Relaxed structures: Si2CGe

In Si2CGe, every Si atom was replaced by Sn or Pb. Each began in the structure of Si2CGe, and the atoms and the lattice relaxed within its symmetry.

Sn2CGe (P3m1), relaxed in PBEsol:
{"group": "P3m1", "cell": {"a": 3.905, "c": 13.152}, "sites": [["C", "1a", 0, 0, 0.8305], ["C", "1c", "2/3", "1/3", 0.0439], ["Ge", "1a", 0, 0, 0.2993], ["Ge", "1c", "2/3", "1/3", 0.5843], ["Sn", "1a", 0, 0, 0.4968], ["Sn", "1a", 0, 0, 0.9983], ["Sn", "1c", "2/3", "1/3", 0.2111], ["Sn", "1c", "2/3", "1/3", 0.7858]]}

Pb2CGe (P3m1), unstable to distortion according to a learned potential, relaxed in PBEsol:
{"group": "P3m1", "cell": {"a": 4.046, "c": 13.83}, "sites": [["C", "1a", 0, 0, 0.8303], ["C", "1c", "2/3", "1/3", 0.0439], ["Ge", "1a", 0, 0, 0.3003], ["Ge", "1c", "2/3", "1/3", 0.5859], ["Pb", "1a", 0, 0, 0.4957], ["Pb", "1a", 0, 0, 0.9978], ["Pb", "1c", "2/3", "1/3", 0.2091], ["Pb", "1c", "2/3", "1/3", 0.7871]]}
